SrPbSn2Se6 (P4/mmm)

SrPbSn2Se6 was derived from BaPbSn2O6 (P4/mmm; itself made from BaTiO3 by substitution) by replacing O by Se, then replacing Ba by Sr.

PBEsol: plane-wave DFT (VASP), gave the structure
PET-OMat-S: machine-learned potential, relaxed for itself

Computing times, on virtual CPUs of a shared server
Method | k-points | One run
PBEsol (VASP) | 7×7×3 | 3.5 min on 1 CPU
LAK (VASP) | 7×7×3 | 6.5 min on 2 CPUs
PET-OMat-S | n/a | under 1 s on 1 CPU
One run is the wall time to compute the 10-atom cell from scratch, at fixed geometry with those k-points, plus any analysis of its bands, orbitals and charges, which differs between methods.

A machine-learned potential finds that this structure, once disturbed, distorts and gains at least 259 meV per atom. The density of states is a broadened average over interpolated bands, and can be 20% or more from the value at the Fermi level itself. The k-mesh alone can make changes of about 3% in the density of states, so its trend here is hardly resolved.

data_SrPbSn2Se6
_symmetry_space_group_name_H-M 'P4/mmm'
_symmetry_Int_Tables_number 123
_cell_length_a 5.187
_cell_length_b 5.187
_cell_length_c 10.623
_cell_angle_alpha 90
_cell_angle_beta 90
_cell_angle_gamma 90
loop_
_atom_site_label
_atom_site_fract_x
_atom_site_fract_y
_atom_site_fract_z
Se1 0 0 0
Se2 0 0.5 0.2987
Se3 0 0 0.5
Sn1 0 0 0.2478
Sr1 0.5 0.5 0
Pb1 0.5 0.5 0.5

Property | Method and value
Formation energy (eV/atom) | PBEsol gives −0.380, PET-OMat-S gives −0.386
Volume per atom (Å³) | PBEsol gives 28.58, PET-OMat-S gives 29.96
Density of states at E_F (states/eV per atom) | PBEsol gives 0.42

It has no band gap in PBEsol, and the states at the Fermi level are mainly Se p.

At 0 K, PET-OMat-S finds it unstable, with imaginary vibration at the zone centre (down to 84i cm⁻¹).